Relaxed structures: InAs

Biaxial strain was applied to InAs in the (111) plane. Positive strain is tensile. The atoms and the rest of the lattice relaxed, so that the only stress is the imposed one.

InAs (F-43m), -1.2% biaxial strain in the (111) plane, relaxed in PBEsol (VASP):
{"group": "R3m", "cell": {"a": 4.255, "c": 10.633}, "sites": [["As", "3a", 0, 0, 0.7511], ["In", "3a", 0, 0, 0.9989]]}

InAs (F-43m), +1.2% biaxial strain in the (111) plane, relaxed in PBEsol (VASP):
{"group": "R3m", "cell": {"a": 4.359, "c": 10.47}, "sites": [["As", "3a", 0, 0, 0.2511], ["In", "3a", 0, 0, 0.9989]]}

InAs (F-43m), +2.4% biaxial strain in the (111) plane, relaxed in PBEsol (VASP):
{"group": "R3m", "cell": {"a": 4.41, "c": 10.397}, "sites": [["As", "3a", 0, 0, 0.7479], ["In", "3a", 0, 0, 0.0021]]}

InAs (F-43m), +2.4% biaxial strain in the (111) plane, other dimensions held, relaxed in PBEsol (VASP):
{"group": "R3m", "cell": {"a": 4.41, "c": 10.55}, "sites": [["As", "3a", 0, 0, 0.7487], ["In", "3a", 0, 0, 0.0013]]}
